Relaxed structures: ZnGa4Al5

In ZnGa4Al5, one Ga atom in 20 (site 2 of 2) was replaced by Si, Ge or Sn. All runs used one cell of 50 atoms, in which the atoms and the lattice relaxed.

ZnGa4Al5 (P-1), relaxed in PBEsol:
{"group": "P-1", "cell": {"a": 2.879, "b": 2.886, "c": 19.75, "alpha": 91.24, "beta": 90.67, "gamma": 90.53}, "sites": [["Al", "1h", 0.5, 0.5, 0.5], ["Al", "2i", 0.498, 0.4955, 0.9055], ["Al", "2i", 0.4993, 0.4982, 0.702], ["Ga", "2i", 0.0004, 0.0011, 0.1965], ["Ga", "2i", 0.0007, 0.0016, 0.399], ["Zn", "1a", 0, 0, 0]]}

ZnGa4Al5 (P-1), relaxed in r2SCAN:
{"group": "P-1", "cell": {"a": 2.867, "b": 2.873, "c": 19.767, "alpha": 91.37, "beta": 90.62, "gamma": 90.5}, "sites": [["Al", "1h", 0.5, 0.5, 0.5], ["Al", "2i", 0.4975, 0.4941, 0.9051], ["Al", "2i", 0.499, 0.4975, 0.7013], ["Ga", "2i", 0.0008, 0.0017, 0.3995], ["Ga", "2i", 0.0009, 0.0016, 0.1971], ["Zn", "1a", 0, 0, 0]]}

ZnGa4Al5 (P-1), relaxed in HSE06:
{"group": "P-1", "cell": {"a": 2.9, "b": 2.906, "c": 19.96, "alpha": 91.39, "beta": 90.72, "gamma": 90.56}, "sites": [["Al", "1h", 0.5, 0.5, 0.5], ["Al", "2i", 0.4976, 0.4941, 0.9042], ["Al", "2i", 0.4983, 0.4971, 0.7014], ["Ga", "2i", 0.0012, 0.0015, 0.1975], ["Ga", "2i", 0.0019, 0.0024, 0.3994], ["Zn", "1a", 0, 0, 0]]}

ZnGa4Al5 (P-1), relaxed in HSE12s:
{"group": "P-1", "cell": {"a": 2.899, "b": 2.904, "c": 19.977, "alpha": 91.39, "beta": 90.74, "gamma": 90.49}, "sites": [["Al", "1h", 0.5, 0.5, 0.5], ["Al", "2i", 0.4974, 0.4939, 0.9036], ["Al", "2i", 0.4979, 0.4964, 0.7011], ["Ga", "2i", 0.0017, 0.0024, 0.1979], ["Ga", "2i", 0.0022, 0.0029, 0.3996], ["Zn", "1a", 0, 0, 0]]}

Si substituting for Ga (site 2 of 2) in ZnGa4Al5 (P-1), 1 in 20, relaxed in PBEsol:
50
Lattice="2.8231 5.8702 0.1794 5.7808 -2.7222 -0.1599 -2.6519 0.4615 -19.5901" pbc="T T T"
Zn 0.221 0.558 -19.586
Zn 3.098 0.633 -19.62
Zn 0.19 3.428 -19.482
Zn 3.081 3.525 -19.511
Zn 5.936 3.613 -19.539
Al 1.674 -0.903 -17.781
Al 1.643 1.968 -17.674
Al 4.497 2.06 -17.707
Al -1.256 1.908 -17.647
Al 1.607 4.874 -17.617
Ga 0.179 0.425 -15.756
Si 3.063 0.521 -15.761
Ga 3.024 3.418 -15.676
Ga 5.913 3.503 -15.703
Ga 0.156 3.349 -15.647
Al 1.628 -1.014 -13.871
Al 4.485 -0.92 -13.903
Al 1.602 1.856 -13.777
Al 4.451 1.955 -13.794
Al 1.559 4.765 -13.631
Ga 0.146 0.332 -11.826
Ga 3.021 0.411 -11.847
Ga 2.999 3.3 -11.751
Ga 5.868 3.39 -11.773
Ga 0.118 3.213 -11.723
Al 1.567 -1.133 -9.901
Al 4.448 -1.05 -9.924
Al 1.544 1.76 -9.796
Al 4.42 1.84 -9.825
Al 1.516 4.651 -9.696
Ga 2.966 0.302 -7.875
Ga 5.842 0.387 -7.896
Ga 0.088 0.218 -7.84
Ga 2.939 3.194 -7.771
Ga 5.815 3.279 -7.797
Al 4.396 -1.152 -5.947
Al 1.491 1.653 -5.814
Al 4.365 1.739 -5.845
Al 1.463 4.549 -5.71
Al 4.341 4.63 -5.742
Ga 2.92 0.194 -3.88
Ga 5.794 0.279 -3.909
Ga 0.042 0.108 -3.849
Ga 2.892 3.086 -3.774
Ga 5.767 3.172 -3.804
Al 4.334 -1.259 -1.93
Al 7.187 1.714 -1.855
Al 1.428 1.545 -1.797
Al 4.309 1.633 -1.826
Al 4.28 4.523 -1.711

Si substituting for Ga (site 2 of 2) in ZnGa4Al5 (P-1), 1 in 20, relaxed in r2SCAN:
50
Lattice="2.8176 5.8356 0.1775 5.766 -2.7043 -0.1631 -2.634 0.4593 -19.5991" pbc="T T T"
Zn 0.228 0.553 -19.593
Zn 3.1 0.632 -19.627
Zn 5.937 3.591 -19.552
Zn 0.202 3.409 -19.49
Zn 3.082 3.508 -19.521
Al 1.684 -0.902 -17.779
Al 1.649 1.953 -17.669
Al 4.499 2.046 -17.706
Al -1.237 1.891 -17.642
Al 1.617 4.84 -17.609
Ga 0.183 0.422 -15.75
Si 3.053 0.519 -15.759
Ga 3.025 3.401 -15.674
Ga 5.907 3.476 -15.702
Ga 0.158 3.322 -15.64
Al 1.638 -1.008 -13.872
Al 4.485 -0.918 -13.906
Al 1.615 1.85 -13.777
Al 4.454 1.94 -13.797
Al 1.571 4.735 -13.628
Ga 3.025 0.407 -11.858
Ga 0.161 0.331 -11.833
Ga 3.006 3.281 -11.751
Ga 5.863 3.368 -11.782
Ga 0.131 3.189 -11.73
Al 1.573 -1.121 -9.908
Al 4.444 -1.041 -9.942
Al 1.55 1.748 -9.806
Al 4.416 1.83 -9.839
Al 1.519 4.624 -9.712
Ga 0.091 0.224 -7.854
Ga 2.966 0.308 -7.884
Ga 5.831 0.391 -7.918
Ga 2.936 3.182 -7.784
Ga 5.805 3.269 -7.814
Al 4.386 -1.143 -5.961
Al 4.355 1.733 -5.857
Al 1.487 1.646 -5.829
Al 4.333 4.605 -5.755
Al 1.459 4.522 -5.729
Ga 0.045 0.11 -3.862
Ga 2.916 0.198 -3.892
Ga 5.782 0.281 -3.922
Ga 2.887 3.07 -3.788
Ga 5.758 3.155 -3.817
Al 4.32 -1.245 -1.941
Al 7.163 1.709 -1.868
Al 1.421 1.541 -1.808
Al 4.292 1.627 -1.837
Al 4.266 4.501 -1.727

Si substituting for Ga (site 2 of 2) in ZnGa4Al5 (P-1), 1 in 20, relaxed in HSE06:
50
Lattice="2.8466 5.909 0.1782 5.8228 -2.7369 -0.1704 -2.6432 0.4605 -19.8084" pbc="T T T"
Zn 0.249 0.558 -19.8
Zn 3.147 0.632 -19.837
Zn 6.012 3.634 -19.761
Zn 0.228 3.447 -19.696
Zn 3.131 3.548 -19.731
Al 1.714 -0.914 -17.944
Al 4.555 2.068 -17.876
Al -1.239 1.918 -17.803
Al 1.684 1.972 -17.833
Al 1.65 4.9 -17.784
Ga 0.199 0.423 -15.908
Si 3.097 0.529 -15.908
Ga 5.982 3.52 -15.868
Ga 0.181 3.366 -15.799
Ga 3.068 3.444 -15.832
Al 4.542 -0.93 -14.06
Al 1.669 -1.029 -14.02
Al 4.509 1.96 -13.951
Al 1.641 1.862 -13.924
Al 1.599 4.788 -13.774
Ga 0.168 0.329 -11.962
Ga 3.061 0.408 -11.986
Ga 0.138 3.226 -11.855
Ga 3.042 3.315 -11.887
Ga 5.931 3.406 -11.918
Al 4.495 -1.057 -10.054
Al 1.592 -1.14 -10.026
Al 4.467 1.853 -9.953
Al 1.569 1.771 -9.916
Al 1.543 4.678 -9.817
Ga 3.001 0.308 -7.985
Ga 5.897 0.395 -8.007
Ga 0.102 0.221 -7.943
Ga 2.974 3.218 -7.875
Ga 5.872 3.306 -7.909
Al 4.435 -1.156 -6.038
Al 1.509 1.666 -5.898
Al 4.405 1.754 -5.933
Al 1.482 4.58 -5.791
Al 4.383 4.663 -5.829
Ga 2.947 0.206 -3.951
Ga 5.843 0.288 -3.978
Ga 0.046 0.115 -3.91
Ga 5.815 3.2 -3.874
Ga 2.918 3.112 -3.839
Al 4.366 -1.261 -1.984
Al 4.341 1.647 -1.878
Al 7.24 1.73 -1.908
Al 1.442 1.56 -1.841
Al 4.314 4.56 -1.766

Ge substituting for Ga (site 2 of 2) in ZnGa4Al5 (P-1), 1 in 20, relaxed in PBEsol:
50
Lattice="2.8176 5.8863 0.179 5.7885 -2.7393 -0.1591 -2.6559 0.4698 -19.6091" pbc="T T T"
Zn 3.103 0.63 -19.657
Zn 0.229 0.554 -19.635
Al 1.667 -0.923 -17.838
Al 4.518 2.072 -17.766
Al -1.24 1.904 -17.708
Al 1.633 1.993 -17.734
Al 1.611 4.892 -17.654
Ga 0.144 0.444 -15.763
Ge 3.051 0.528 -15.782
Ga 0.178 3.355 -15.67
Ga 3.026 3.463 -15.688
Ga 5.904 3.482 -15.722
Al 4.501 -0.943 -13.874
Al 1.612 -1.023 -13.843
Al 4.463 1.973 -13.771
Al 1.582 1.888 -13.742
Al 1.551 4.785 -13.621
Ga 0.141 0.326 -11.799
Ga 3.016 0.41 -11.842
Ga 5.865 3.392 -11.753
Ga 0.105 3.228 -11.701
Ga 2.988 3.31 -11.723
Al 1.567 -1.13 -9.887
Al 4.443 -1.047 -9.918
Al 1.536 1.772 -9.784
Al 4.411 1.851 -9.815
Al 1.503 4.674 -9.68
Ga 2.967 0.297 -7.871
Ga 5.843 0.376 -7.897
Ga 0.087 0.216 -7.84
Ga 2.938 3.197 -7.763
Ga 5.815 3.28 -7.794
Al 4.397 -1.16 -5.954
Al 1.487 1.659 -5.82
Al 4.366 1.741 -5.849
Al 1.455 4.562 -5.72
Al 4.336 4.644 -5.746
Ga 0.042 0.105 -3.867
Ga 2.924 0.189 -3.894
Ga 5.801 0.267 -3.921
Ga 2.891 3.089 -3.788
Ga 5.769 3.171 -3.819
Al 4.345 -1.274 -1.951
Al 7.192 1.707 -1.876
Al 1.433 1.544 -1.817
Al 4.315 1.627 -1.848
Al 4.282 4.531 -1.741
Zn 5.73 3.063 0.047
Zn 8.604 3.146 0.02
Zn 2.847 2.98 0.074

Ge substituting for Ga (site 2 of 2) in ZnGa4Al5 (P-1), 1 in 20, relaxed in r2SCAN:
50
Lattice="2.8142 5.8426 0.1765 5.7781 -2.717 -0.1652 -2.6318 0.4657 -19.6434" pbc="T T T"
Zn 0.246 0.55 -19.67
Zn 3.117 0.624 -19.693
Al 1.685 -0.917 -17.859
Al 1.651 1.975 -17.756
Al 4.533 2.052 -17.792
Al -1.216 1.885 -17.728
Al 1.628 4.851 -17.68
Ga 0.15 0.44 -15.781
Ge 3.062 0.527 -15.797
Ga 0.199 3.323 -15.687
Ga 3.037 3.444 -15.708
Ga 5.912 3.447 -15.745
Al 1.621 -1.02 -13.859
Al 4.505 -0.942 -13.892
Al 1.59 1.867 -13.759
Al 4.472 1.952 -13.789
Al 1.561 4.74 -13.638
Ga 3.025 0.41 -11.862
Ga 0.15 0.326 -11.821
Ga 5.867 3.37 -11.775
Ga 0.118 3.204 -11.715
Ga 2.994 3.286 -11.749
Al 1.576 -1.123 -9.914
Al 4.449 -1.04 -9.941
Al 1.544 1.755 -9.81
Al 4.416 1.836 -9.839
Al 1.514 4.636 -9.703
Ga 0.095 0.222 -7.863
Ga 2.967 0.305 -7.901
Ga 5.841 0.384 -7.922
Ga 2.939 3.182 -7.793
Ga 5.812 3.268 -7.821
Al 4.397 -1.151 -5.98
Al 4.364 1.726 -5.876
Al 1.493 1.646 -5.846
Al 4.337 4.607 -5.773
Al 1.462 4.526 -5.743
Ga 0.047 0.111 -3.884
Ga 2.922 0.194 -3.916
Ga 5.795 0.271 -3.942
Ga 2.891 3.07 -3.81
Ga 5.763 3.152 -3.842
Al 4.337 -1.259 -1.969
Al 4.306 1.618 -1.864
Al 7.179 1.698 -1.896
Al 1.431 1.536 -1.832
Al 4.276 4.501 -1.758
Zn 5.724 3.041 0.044
Zn 8.588 3.125 0.012
Zn 2.844 2.955 0.072

Ge substituting for Ga (site 2 of 2) in ZnGa4Al5 (P-1), 1 in 20, relaxed in HSE06:
50
Lattice="2.8465 5.9205 0.1804 5.8335 -2.748 -0.1724 -2.6451 0.4568 -19.8466" pbc="T T T"
Zn 3.187 -2.291 -20.014
Zn 0.262 0.546 -19.872
Zn 3.161 0.62 -19.896
Zn 0.234 3.449 -19.77
Zn 3.137 3.539 -19.802
Al 1.712 -0.942 -18.022
Al 4.59 2.069 -17.956
Al -1.218 1.898 -17.883
Al 1.682 1.985 -17.912
Al 1.66 4.902 -17.842
Ga 0.168 0.429 -15.935
Ge 3.104 0.521 -15.94
Ga 3.077 3.471 -15.861
Ga 5.983 3.491 -15.902
Ga 0.207 3.358 -15.837
Al 1.647 -1.042 -14.006
Al 4.562 -0.956 -14.039
Al 1.615 1.887 -13.902
Al 4.525 1.978 -13.934
Al 1.588 4.797 -13.778
Ga 3.059 0.41 -11.99
Ga 0.16 0.319 -11.947
Ga 3.032 3.323 -11.874
Ga 5.937 3.411 -11.902
Ga 0.126 3.239 -11.838
Al 4.497 -1.06 -10.052
Al 1.595 -1.147 -10.022
Al 1.565 1.771 -9.915
Al 4.466 1.855 -9.947
Al 1.536 4.688 -9.804
Ga 3.004 0.305 -7.989
Ga 5.905 0.388 -8.011
Ga 0.102 0.219 -7.95
Ga 2.978 3.219 -7.876
Ga 5.88 3.308 -7.907
Al 4.444 -1.165 -6.051
Al 1.512 1.664 -5.913
Al 4.413 1.751 -5.945
Al 1.483 4.584 -5.805
Al 4.386 4.668 -5.84
Ga 2.953 0.199 -3.971
Ga 5.856 0.28 -3.997
Ga 0.048 0.113 -3.934
Ga 2.923 3.113 -3.859
Ga 5.825 3.199 -3.893
Al 4.38 -1.272 -2.009
Al 1.447 1.559 -1.868
Al 4.353 1.642 -1.905
Al 7.255 1.726 -1.933
Al 4.323 4.564 -1.795

Sn substituting for Ga (site 2 of 2) in ZnGa4Al5 (P-1), 1 in 20, relaxed in PBEsol:
50
Lattice="2.8348 5.9044 0.181 5.8147 -2.7431 -0.1606 -2.6677 0.4643 -19.7093" pbc="T T T"
Al 1.681 -0.96 -18.024
Al -1.201 1.879 -17.895
Al 1.648 2.021 -17.936
Al 4.585 2.078 -17.948
Al 1.648 4.902 -17.77
Sn 3.066 0.527 -15.868
Ga 0.059 0.478 -15.82
Ga 0.259 3.318 -15.783
Ga 5.89 3.406 -15.813
Ga 3.079 3.552 -15.766
Al 1.565 -1.035 -13.823
Al 4.514 -0.986 -13.841
Al 4.491 2.005 -13.751
Al 1.544 1.92 -13.719
Al 1.531 4.787 -13.663
Ga 0.124 0.311 -11.79
Ga 3.016 0.424 -11.844
Ga 0.084 3.252 -11.696
Ga 2.976 3.328 -11.722
Ga 5.888 3.414 -11.746
Al 4.457 -1.049 -9.925
Al 1.529 1.769 -9.798
Al 4.422 1.859 -9.82
Al 1.502 4.68 -9.676
Al 4.405 4.761 -9.715
Ga 0.082 0.222 -7.863
Ga 2.97 0.307 -7.891
Ga 5.861 0.389 -7.913
Ga 2.943 3.213 -7.785
Ga 5.839 3.302 -7.807
Al 4.421 -1.165 -5.985
Al 1.498 1.661 -5.853
Al 4.391 1.744 -5.881
Al 4.36 4.655 -5.777
Al 1.47 4.569 -5.747
Ga 5.838 0.268 -3.954
Ga 0.055 0.107 -3.908
Ga 2.949 0.186 -3.937
Ga 5.807 3.177 -3.862
Ga 2.913 3.095 -3.828
Al 4.382 -1.28 -1.998
Al 1.462 1.551 -1.86
Al 4.346 1.632 -1.889
Al 7.236 1.723 -1.925
Al 4.323 4.549 -1.806
Zn 0.034 -0.008 -0.058
Zn 2.92 0.065 -0.082
Zn 5.806 0.157 -0.105
Zn 2.88 3.02 0.01
Zn 5.762 3.074 -0.012

Sn substituting for Ga (site 2 of 2) in ZnGa4Al5 (P-1), 1 in 20, relaxed in r2SCAN:
50
Lattice="2.8255 5.8597 0.1773 5.8028 -2.7254 -0.17 -2.6314 0.461 -19.7347" pbc="T T T"
Al 1.711 -0.96 -18.038
Al 1.682 2.002 -17.953
Al 4.611 2.051 -17.972
Al -1.161 1.86 -17.901
Al 1.678 4.862 -17.787
Sn 3.084 0.519 -15.881
Ga 0.079 0.47 -15.822
Ga 0.285 3.292 -15.801
Ga 5.898 3.372 -15.834
Ga 3.094 3.526 -15.779
Al 4.518 -0.984 -13.853
Al 1.576 -1.028 -13.828
Al 4.495 1.988 -13.764
Al 1.55 1.9 -13.729
Al 1.539 4.746 -13.676
Ga 3.023 0.417 -11.859
Ga 0.133 0.305 -11.798
Ga 5.888 3.382 -11.765
Ga 0.097 3.223 -11.707
Ga 2.98 3.298 -11.738
Al 4.459 -1.04 -9.947
Al 1.537 1.758 -9.816
Al 4.423 1.847 -9.843
Al 1.509 4.646 -9.692
Al 4.405 4.727 -9.739
Ga 0.096 0.221 -7.882
Ga 2.975 0.306 -7.917
Ga 5.859 0.386 -7.943
Ga 2.949 3.189 -7.809
Ga 5.836 3.279 -7.836
Al 4.421 -1.155 -6.015
Al 1.504 1.651 -5.878
Al 4.389 1.732 -5.91
Al 1.475 4.539 -5.772
Al 4.359 4.622 -5.805
Ga 2.947 0.188 -3.961
Ga 5.83 0.269 -3.984
Ga 0.059 0.111 -3.926
Ga 2.912 3.076 -3.852
Ga 5.797 3.155 -3.889
Al 4.375 -1.271 -2.021
Al 7.223 1.705 -1.951
Al 1.46 1.538 -1.881
Al 4.341 1.617 -1.913
Al 4.315 4.513 -1.826
Zn 0.035 -0.009 -0.057
Zn 2.917 0.066 -0.085
Zn 5.797 0.147 -0.114
Zn 2.878 2.988 0.005
Zn 5.755 3.046 -0.02

Sn substituting for Ga (site 2 of 2) in ZnGa4Al5 (P-1), 1 in 20, relaxed in HSE06:
50
Lattice="2.8565 5.9409 0.1821 5.8586 -2.7594 -0.1752 -2.6512 0.4528 -19.9271" pbc="T T T"
Al 1.728 -0.987 -18.19
Al -1.174 1.872 -18.052
Al 1.699 2.017 -18.096
Al 4.655 2.068 -18.122
Al 1.699 4.916 -17.936
Ga 0.088 0.466 -15.967
Sn 3.116 0.517 -16.023
Ga 5.961 3.416 -15.98
Ga 0.285 3.327 -15.938
Ga 3.127 3.56 -15.918
Al 1.6 -1.048 -13.967
Al 4.574 -1.001 -13.994
Al 1.577 1.924 -13.864
Al 4.548 2.013 -13.903
Al 1.563 4.808 -13.8
Ga 3.062 0.418 -11.978
Ga 0.147 0.301 -11.915
Ga 3.021 3.337 -11.853
Ga 5.958 3.427 -11.882
Ga 0.106 3.261 -11.823
Al 4.51 -1.057 -10.05
Al 1.558 1.776 -9.915
Al 4.474 1.868 -9.945
Al 1.532 4.703 -9.788
Al 4.459 4.785 -9.833
Ga 0.098 0.22 -7.965
Ga 3.006 0.307 -8.002
Ga 5.918 0.391 -8.025
Ga 2.98 3.228 -7.889
Ga 5.899 3.321 -7.919
Al 4.464 -1.174 -6.082
Al 4.434 1.752 -5.974
Al 1.52 1.669 -5.939
Al 4.404 4.682 -5.867
Al 1.492 4.595 -5.829
Ga 0.062 0.109 -3.974
Ga 2.979 0.189 -4.012
Ga 5.89 0.272 -4.032
Ga 2.944 3.117 -3.896
Ga 5.857 3.198 -3.938
Al 4.417 -1.29 -2.06
Al 4.385 1.641 -1.95
Al 7.295 1.732 -1.988
Al 1.478 1.559 -1.913
Al 4.361 4.578 -1.859
Zn 0.033 -0.011 -0.054
Zn 2.948 0.068 -0.082
Zn 5.849 0.151 -0.113
Zn 2.906 3.032 0.01
Zn 5.808 3.086 -0.017

Sn substituting for Ga (site 2 of 2) in ZnGa4Al5 (P-1), 1 in 20, relaxed in HSE12s:
50
Lattice="2.8551 5.9336 0.183 5.8589 -2.7575 -0.1767 -2.6484 0.4491 -19.9464" pbc="T T T"
Al 1.729 -0.991 -18.195
Al -1.171 1.866 -18.057
Al 1.699 2.009 -18.098
Al 4.657 2.061 -18.127
Al 1.7 4.905 -17.938
Ga 0.097 0.458 -15.977
Sn 3.122 0.509 -16.034
Ga 5.968 3.408 -15.988
Ga 0.287 3.319 -15.942
Ga 3.13 3.546 -15.925
Al 1.602 -1.051 -13.978
Al 4.577 -1.005 -14.006
Al 1.58 1.915 -13.875
Al 4.55 2.005 -13.914
Al 1.565 4.798 -13.808
Ga 3.064 0.413 -11.989
Ga 0.148 0.298 -11.924
Ga 3.022 3.329 -11.862
Ga 5.958 3.418 -11.893
Ga 0.108 3.253 -11.832
Al 4.511 -1.059 -10.062
Al 4.475 1.863 -9.957
Al 1.56 1.772 -9.925
Al 1.532 4.696 -9.798
Al 4.458 4.778 -9.844
Ga 0.099 0.219 -7.976
Ga 3.007 0.306 -8.014
Ga 5.92 0.388 -8.039
Ga 2.981 3.224 -7.9
Ga 5.899 3.315 -7.932
Al 4.463 -1.172 -6.093
Al 4.434 1.751 -5.985
Al 1.519 1.668 -5.95
Al 4.403 4.677 -5.878
Al 1.491 4.591 -5.84
Ga 0.061 0.11 -3.985
Ga 2.978 0.19 -4.023
Ga 5.889 0.271 -4.044
Ga 2.942 3.115 -3.908
Ga 5.856 3.195 -3.95
Al 4.416 -1.289 -2.073
Al 4.382 1.638 -1.965
Al 7.293 1.729 -2.001
Al 1.476 1.56 -1.925
Al 4.358 4.572 -1.874
Zn 0.034 -0.01 -0.053
Zn 2.945 0.067 -0.082
Zn 5.846 0.151 -0.112
Zn 2.906 3.028 0.012
Zn 5.804 3.08 -0.016
